Magnetic moments of EuAuHg2In3 (Pmmn)

The starting structure is that of SrAu3In3 (Pmmn), with Sr replaced by Eu, and the Au on one of its sites replaced by Hg.

VASP relaxed the atoms and the lattice in PBE+U, with PBE PAW potentials (In_d, Eu, Au, Hg), a 520 eV cutoff, Gaussian smearing of 0.1 eV, U = 6 eV on Eu f and 6×4×3 k-points along the computed cell's own vectors. The spins are collinear and spin–orbit coupling is left out, so no moment has an orbital part. An atom's moment is the part within a sphere round it, so the atoms' moments needn't add up to the cell's. In a test, a search of spin orders like the one below ended with antiparallel spins for three in four known antiferromagnets, and with parallel ones for seven in eight ferromagnets.

Computing times, on virtual CPUs of a shared Intel Xeon server
Method | k-points | Work | Runs | Total CPU time
PBE+U (VASP) | 6×4×3 | 1 cell of 14 atoms, relaxed | 10 | 51 h
A total includes any relaxation, mostly from another method's geometry, and further runs for band edges, spin states, other properties or references, whose cells and meshes can differ.

The PBE+U formation energy is against the pure elements, each relaxed by the same method, and has no fitted corrections. In a test on known compounds, such values lay typically 0.05 eV per atom from measured enthalpies, and over 0.18 in one case of ten. It doesn't show whether the crystal is stable against other compounds.

Property | Method and value
Net spin moment of the 14-atom cell | PBE+U gives 14.27 μB
Formation energy | PBE+U gives −0.332 eV/atom
Volume | PBE+U gives 26.01 Å³ per atom

In PBE+U the state given has parallel spins, and no gap or one of under 0.1 eV. Its spins started with sizes of 7 μB on Eu. The crystal was first relaxed from a start with parallel spins, and two other patterns of signs were then tried at that geometry. The first state is the one given. The nearest other had antiparallel spins that cancel, and lay within 1 meV per atom of Eu of it, above or below. So small a difference leaves the true order open. The relaxation kept the symmetry of the atoms and their starting spins. Any distortions of under 0.02 Å were then averaged out.

The crystal is orthorhombic (Pmmn). Its 14-atom cell in extended XYZ format, in Å:
14
Lattice="4.8567 0 0 0 7.7225 0 0 0 9.7106" pbc="T T T"
In 0 2.31 8.647
In 2.428 1.551 1.064
In 0 5.412 8.647
In 0 0 3.396
In 2.428 6.171 1.064
In 2.428 3.861 6.314
Eu 2.428 0 7.366
Eu 0 3.861 2.345
Au 2.428 3.861 9.144
Au 0 0 0.566
Hg 0 5.843 5.772
Hg 2.428 5.741 3.939
Hg 2.428 1.982 3.939
Hg 0 1.88 5.772

Spin moments in μB, in the same order of atoms:
PBE+U: −0.01 −0.01 −0.01 0.00 −0.01 0.00 6.76 6.76 0.00 0.00 0.00 0.00 0.00 0.00